Relaxed structures: TiCr2

In TiCr2, every Cr atom was replaced by Nb, Mo, Ta or W. Each began in the structure of TiCr2, and the atoms and the lattice relaxed within its symmetry.

TiCr2 (P63/mmc), relaxed in r2SCAN (our DFT code):
{"group": "P6_3/mmc", "cell": {"a": 4.856, "c": 7.783}, "sites": [["Cr", "2a", 0, 0, 0], ["Cr", "6h", 0.1699, 0.3398, 0.75], ["Ti", "4f", "1/3", "2/3", 0.0605]]}

TiCr2 (P63/mmc), relaxed in rMS-RPBEl (VASP):
{"group": "P6_3/mmc", "cell": {"a": 4.849, "c": 7.769}, "sites": [["Cr", "2a", 0, 0, 0], ["Cr", "6h", 0.1698, 0.3396, 0.75], ["Ti", "4f", "1/3", "2/3", 0.0602]]}

TiCr2 (P63/mmc), relaxed in r2SCAN+rVV10 (our DFT code):
{"group": "P6_3/mmc", "cell": {"a": 4.845, "c": 7.766}, "sites": [["Cr", "2a", 0, 0, 0], ["Cr", "6h", 0.1699, 0.3399, 0.75], ["Ti", "4f", "1/3", "2/3", 0.0605]]}

TiCr2 (P63/mmc), relaxed in HSE06 (our DFT code):
{"group": "P6_3/mmc", "cell": {"a": 4.83, "c": 7.711}, "sites": [["Cr", "2a", 0, 0, 0], ["Cr", "6h", 0.1699, 0.3398, 0.75], ["Ti", "4f", "1/3", "2/3", 0.0601]]}

TiNb2 (P63/mmc), relaxed in r2SCAN (our DFT code):
{"group": "P6_3/mmc", "cell": {"a": 5.444, "c": 8.655}, "sites": [["Nb", "2a", 0, 0, 0], ["Nb", "6h", 0.1722, 0.3445, 0.75], ["Ti", "4f", "1/3", "2/3", 0.063]]}

TiNb2 (P63/mmc), relaxed in PBEsol (our DFT code):
{"group": "P6_3/mmc", "cell": {"a": 5.404, "c": 8.561}, "sites": [["Nb", "2a", 0, 0, 0], ["Nb", "6h", 0.1723, 0.3446, 0.75], ["Ti", "4f", "1/3", "2/3", 0.0634]]}

TiNb2 (P63/mmc), relaxed in rMS-RPBEl (VASP):
{"group": "P6_3/mmc", "cell": {"a": 5.441, "c": 8.658}, "sites": [["Nb", "2a", 0, 0, 0], ["Nb", "6h", 0.172, 0.3439, 0.75], ["Ti", "4f", "1/3", "2/3", 0.0626]]}

TiNb2 (P63/mmc), relaxed in r2SCAN+rVV10 (our DFT code):
{"group": "P6_3/mmc", "cell": {"a": 5.429, "c": 8.633}, "sites": [["Nb", "2a", 0, 0, 0], ["Nb", "6h", 0.1723, 0.3445, 0.75], ["Ti", "4f", "1/3", "2/3", 0.0631]]}

TiNb2 (P63/mmc), relaxed in HSE06 (our DFT code):
{"group": "P6_3/mmc", "cell": {"a": 5.411, "c": 8.643}, "sites": [["Nb", "2a", 0, 0, 0], ["Nb", "6h", 0.1724, 0.3448, 0.75], ["Ti", "4f", "1/3", "2/3", 0.0632]]}

TiMo2 (P63/mmc), relaxed in PBEsol (our DFT code):
{"group": "P6_3/mmc", "cell": {"a": 5.231, "c": 8.323}, "sites": [["Mo", "2a", 0, 0, 0], ["Mo", "6h", 0.1705, 0.3411, 0.75], ["Ti", "4f", "1/3", "2/3", 0.0595]]}

TiMo2 (P63/mmc), relaxed in rMS-RPBEl (VASP):
{"group": "P6_3/mmc", "cell": {"a": 5.267, "c": 8.403}, "sites": [["Mo", "2a", 0, 0, 0], ["Mo", "6h", 0.1704, 0.3407, 0.75], ["Ti", "4f", "1/3", "2/3", 0.0592]]}

TiMo2 (P63/mmc), relaxed in r2SCAN+rVV10 (our DFT code):
{"group": "P6_3/mmc", "cell": {"a": 5.254, "c": 8.365}, "sites": [["Mo", "2a", 0, 0, 0], ["Mo", "6h", 0.1706, 0.3411, 0.75], ["Ti", "4f", "1/3", "2/3", 0.0596]]}

TiMo2 (P63/mmc), relaxed in HSE06 (our DFT code):
{"group": "P6_3/mmc", "cell": {"a": 5.237, "c": 8.359}, "sites": [["Mo", "2a", 0, 0, 0], ["Mo", "6h", 0.1704, 0.3408, 0.75], ["Ti", "4f", "1/3", "2/3", 0.0595]]}

TiTa2 (P63/mmc), relaxed in r2SCAN (our DFT code):
{"group": "P6_3/mmc", "cell": {"a": 5.448, "c": 8.704}, "sites": [["Ta", "2a", 0, 0, 0], ["Ta", "6h", 0.1713, 0.3425, 0.75], ["Ti", "4f", "1/3", "2/3", 0.0622]]}

TiTa2 (P63/mmc), relaxed in PBEsol (our DFT code):
{"group": "P6_3/mmc", "cell": {"a": 5.411, "c": 8.645}, "sites": [["Ta", "2a", 0, 0, 0], ["Ta", "6h", 0.1714, 0.3427, 0.75], ["Ti", "4f", "1/3", "2/3", 0.0627]]}

TiTa2 (P63/mmc), relaxed in rMS-RPBEl (VASP):
{"group": "P6_3/mmc", "cell": {"a": 5.436, "c": 8.708}, "sites": [["Ta", "2a", 0, 0, 0], ["Ta", "6h", 0.1711, 0.3422, 0.75], ["Ti", "4f", "1/3", "2/3", 0.0618]]}

TiTa2 (P63/mmc), relaxed in r2SCAN+rVV10 (our DFT code):
{"group": "P6_3/mmc", "cell": {"a": 5.431, "c": 8.68}, "sites": [["Ta", "2a", 0, 0, 0], ["Ta", "6h", 0.1713, 0.3426, 0.75], ["Ti", "4f", "1/3", "2/3", 0.0622]]}

TiTa2 (P63/mmc), relaxed in HSE06 (our DFT code):
{"group": "P6_3/mmc", "cell": {"a": 5.444, "c": 8.686}, "sites": [["Ta", "2a", 0, 0, 0], ["Ta", "6h", 0.1715, 0.343, 0.75], ["Ti", "4f", "1/3", "2/3", 0.0623]]}

TiW2 (P63/mmc), relaxed in r2SCAN (our DFT code):
{"group": "P6_3/mmc", "cell": {"a": 5.295, "c": 8.486}, "sites": [["Ti", "4f", "1/3", "2/3", 0.06], ["W", "2a", 0, 0, 0], ["W", "6h", 0.1703, 0.3406, 0.75]]}

TiW2 (P63/mmc), relaxed in PBEsol (our DFT code):
{"group": "P6_3/mmc", "cell": {"a": 5.27, "c": 8.429}, "sites": [["Ti", "4f", "1/3", "2/3", 0.0598], ["W", "2a", 0, 0, 0], ["W", "6h", 0.1703, 0.3406, 0.75]]}

TiW2 (P63/mmc), relaxed in rMS-RPBEl (VASP):
{"group": "P6_3/mmc", "cell": {"a": 5.29, "c": 8.484}, "sites": [["Ti", "4f", "1/3", "2/3", 0.0598], ["W", "2a", 0, 0, 0], ["W", "6h", 0.1702, 0.3403, 0.75]]}

TiW2 (P63/mmc), relaxed in r2SCAN+rVV10 (our DFT code):
{"group": "P6_3/mmc", "cell": {"a": 5.282, "c": 8.464}, "sites": [["Ti", "4f", "1/3", "2/3", 0.0601], ["W", "2a", 0, 0, 0], ["W", "6h", 0.1703, 0.3406, 0.75]]}

TiW2 (P63/mmc), relaxed in HSE06 (our DFT code):
{"group": "P6_3/mmc", "cell": {"a": 5.281, "c": 8.472}, "sites": [["Ti", "4f", "1/3", "2/3", 0.0603], ["W", "2a", 0, 0, 0], ["W", "6h", 0.1704, 0.3407, 0.75]]}

TiMo2 (P63/mmc), held on the lattice of TiCr2, relaxed in r2SCAN (our DFT code):
{"group": "P6_3/mmc", "cell": {"a": 4.856, "c": 7.784}, "sites": [["Mo", "2a", 0, 0, 0], ["Mo", "6h", 0.1712, 0.3423, 0.75], ["Ti", "4f", "1/3", "2/3", 0.0603]]}

TiMo2 (P63/mmc), held on the lattice of TiCr2, relaxed in PBEsol (our DFT code):
{"group": "P6_3/mmc", "cell": {"a": 4.826, "c": 7.728}, "sites": [["Mo", "2a", 0, 0, 0], ["Mo", "6h", 0.1713, 0.3425, 0.75], ["Ti", "4f", "1/3", "2/3", 0.0605]]}

TiMo2 (P63/mmc), held on the lattice of TiCr2, relaxed in rMS-RPBEl (VASP):
{"group": "P6_3/mmc", "cell": {"a": 4.85, "c": 7.769}, "sites": [["Mo", "2a", 0, 0, 0], ["Mo", "6h", 0.1711, 0.3423, 0.75], ["Ti", "4f", "1/3", "2/3", 0.0605]]}

TiMo2 (P63/mmc), held on the lattice of TiCr2, relaxed in r2SCAN+rVV10 (our DFT code):
{"group": "P6_3/mmc", "cell": {"a": 4.845, "c": 7.766}, "sites": [["Mo", "2a", 0, 0, 0], ["Mo", "6h", 0.1712, 0.3424, 0.75], ["Ti", "4f", "1/3", "2/3", 0.0604]]}

TiMo2 (P63/mmc), held on the lattice of TiCr2, relaxed in HSE06 (our DFT code):
{"group": "P6_3/mmc", "cell": {"a": 4.83, "c": 7.71}, "sites": [["Mo", "2a", 0, 0, 0], ["Mo", "6h", 0.1711, 0.3422, 0.75], ["Ti", "4f", "1/3", "2/3", 0.0605]]}
